Relaxed structures: Au3AgSn2

Films of Au3AgSn2 were cut with (010) or (100) faces. Each has the bulk's composition, and bare surfaces. Indices refer to the conventional cell of the ordered crystal (Cmcm). On the hexagonal axes of the simpler crystal in which Ag and Sn aren't told apart, (010) is of the type {10-10} and (100) is of the type {11-20}. The in-plane lattice was held at the bulk's, and all atoms relaxed.

Au3AgSn2 (Cmcm), relaxed in PBEsol:
{"group": "Cmcm", "cell": {"a": 12.036, "b": 7.554, "c": 5.65}, "sites": [["Ag", "4c", 0, 0.3214, 0.25], ["Au", "4a", 0, 0, 0], ["Au", "8e", 0.1655, 0.5, 0], ["Sn", "8g", 0.1655, 0.1809, 0.75]]}

The (010) surface of Au3AgSn2 (Cmcm), 7.6 Å film, relaxed in r2SCAN:
24
Lattice="5.7129 0 0 0 12.2538 0 0 0 19.51" pbc="T T F"
Ag 4.285 0 6.794
Sn 4.285 3.842 6.792
Sn 4.285 8.411 6.792
Au 0.019 6.127 7.47
Au 2.837 6.127 7.47
Au 0.019 1.894 8.142
Au 2.837 1.894 8.142
Au 0.019 10.36 8.142
Au 2.837 10.36 8.142
Sn 1.428 4.153 8.874
Sn 1.428 8.101 8.874
Ag 1.428 0 9.601
Ag 4.285 6.127 9.909
Sn 4.285 1.974 10.636
Sn 4.285 10.28 10.636
Au 2.876 4.233 11.368
Au 5.694 4.233 11.368
Au 2.876 8.021 11.368
Au 5.694 8.021 11.368
Au 2.876 0 12.04
Au 5.694 0 12.04
Sn 1.428 2.284 12.718
Ag 1.428 6.127 12.716
Sn 1.428 9.969 12.718

The (010) surface of Au3AgSn2 (Cmcm), 7.6 Å film, relaxed in PBEsol:
24
Lattice="5.6499 0 0 0 12.0354 0 0 0 19.51" pbc="T T F"
Ag 4.237 0 6.509
Sn 4.237 3.655 6.919
Sn 4.237 8.381 6.919
Au 0.042 6.018 7.291
Au 2.783 6.018 7.291
Au 0.008 1.619 8.203
Au 2.817 1.619 8.203
Au 0.008 10.416 8.203
Au 2.817 10.416 8.203
Sn 1.412 3.996 8.8
Sn 1.412 8.04 8.8
Ag 4.237 6.018 9.605
Ag 1.412 0 9.905
Sn 4.237 2.022 10.71
Sn 4.237 10.014 10.71
Au 2.833 4.398 11.307
Au 5.642 4.398 11.307
Au 2.833 7.637 11.307
Au 5.642 7.637 11.307
Au 2.867 0 12.219
Au 5.608 0 12.219
Sn 1.412 2.363 12.591
Sn 1.412 9.672 12.591
Ag 1.412 6.018 13.001

The (100) surface of Au3AgSn2 (Cmcm), 12.0 Å film, relaxed in r2SCAN:
24
Lattice="5.7129 0 0 0 7.5335 0 0 0 23.0025" pbc="T T F"
Sn 4.285 1.886 6.375
Sn 1.428 5.647 6.375
Au 0 0 7.877
Au 2.856 0 7.877
Au 0 3.767 7.884
Au 2.856 3.767 7.884
Ag 1.428 1.882 9.615
Ag 4.285 5.651 9.615
Sn 4.285 1.885 9.765
Sn 1.428 5.649 9.765
Au 0 0 11.497
Au 2.856 0 11.497
Au 0 3.767 11.505
Au 2.856 3.767 11.505
Sn 1.428 1.882 13.238
Sn 4.285 5.652 13.238
Ag 4.285 1.885 13.387
Ag 1.428 5.649 13.387
Au 0 0 15.119
Au 2.856 0 15.119
Au 0 3.767 15.126
Au 2.856 3.767 15.126
Sn 1.428 1.88 16.627
Sn 4.285 5.653 16.627

The (100) surface of Au3AgSn2 (Cmcm), 12.0 Å film, relaxed in PBEsol:
24
Lattice="5.6499 0 0 0 7.5544 0 0 0 23.0025" pbc="T T F"
Sn 4.237 1.88 6.462
Sn 1.412 5.674 6.462
Au 0 0 7.982
Au 2.825 0 7.982
Au 0 3.777 7.961
Au 2.825 3.777 7.961
Ag 1.412 1.897 9.66
Ag 4.237 5.657 9.66
Sn 4.237 1.902 9.807
Sn 1.412 5.653 9.807
Au 0 0 11.488
Au 2.825 0 11.488
Au 0 3.777 11.515
Au 2.825 3.777 11.515
Sn 1.412 1.875 13.196
Sn 4.237 5.679 13.196
Ag 4.237 1.88 13.343
Ag 1.412 5.674 13.343
Au 0 0 15.041
Au 2.825 0 15.041
Au 0 3.777 15.021
Au 2.825 3.777 15.021
Sn 1.412 1.897 16.541
Sn 4.237 5.657 16.541
